ZnCdHg4S2Se4 (Cm)

This crystal was derived from CdHg2SSe2 (Cmc21) by replacing 50% of the Cd by Zn in an ordered pattern.

PBEsol: plane-wave DFT (VASP), gave the structure
HSE06: hybrid DFT (VASP), at the PBEsol geometry
PET-MAD-S 1.6+D3(BJ): machine-learned potential, relaxed for itself

Computing times, on virtual CPUs of a shared Intel Xeon server
Method | k-points | One run
PBEsol (VASP) | 4×4×4 | not given
r2SCAN (GPAW) | 4×4×4 | 11 min on 8 CPUs
LC-ωPBE (VASP) | 3×3×2 | not given
HSE06 (VASP) | 3×3×2 | not given
PET-MAD-S 1.6+D3(BJ) | n/a | under 1 s on 1 CPU
One run is the wall time to compute the 12-atom cell from scratch, at fixed geometry with those k-points, plus any analysis of its bands, orbitals and charges, which differs between methods.

Spin-orbit coupling is left out of the properties listed below, though the crystal holds Hg. The formation energy's elemental references include the S8 molecule.

Property | Method and value
Band gap (eV) | PBEsol gives 0.00, HSE06 gives 0.71
Formation energy (eV/atom) | PBEsol gives −0.336, PET-MAD-S 1.6+D3(BJ) gives −0.450
Volume per atom (Å³) | PBEsol gives 26.43, PET-MAD-S 1.6+D3(BJ) gives 26.59
Bulk modulus (GPa) | PBEsol gives 56, PET-MAD-S 1.6+D3(BJ) gives 54
Shear modulus (GPa) | PBEsol gives 16, PET-MAD-S 1.6+D3(BJ) gives 15
Debye temperature from elasticity (K) | PBEsol gives 170, PET-MAD-S 1.6+D3(BJ) gives 166

It has no band gap in PBEsol.

At 0 K, PBEsol finds no imaginary vibration at the zone centre.

The crystal is monoclinic (Cm). Its primitive cell in extended XYZ format, in Å:
12
Lattice="6.3217 -3.6443 0.0035 6.3217 3.6443 -0.0035 0 -0.0065 6.8832" pbc="T T T"
S 6.322 1.161 5.876
S 6.322 -1.035 2.663
Se 8.277 2.346 2.669
Se 4.253 -2.423 6.097
Se 4.366 2.346 2.669
Se 8.391 -2.423 6.097
Zn 6.322 1.122 3.547
Cd 6.322 -1.082 0.131
Hg 8.327 2.356 0.012
Hg 4.27 -2.38 3.433
Hg 4.316 2.356 0.012
Hg 8.374 -2.38 3.433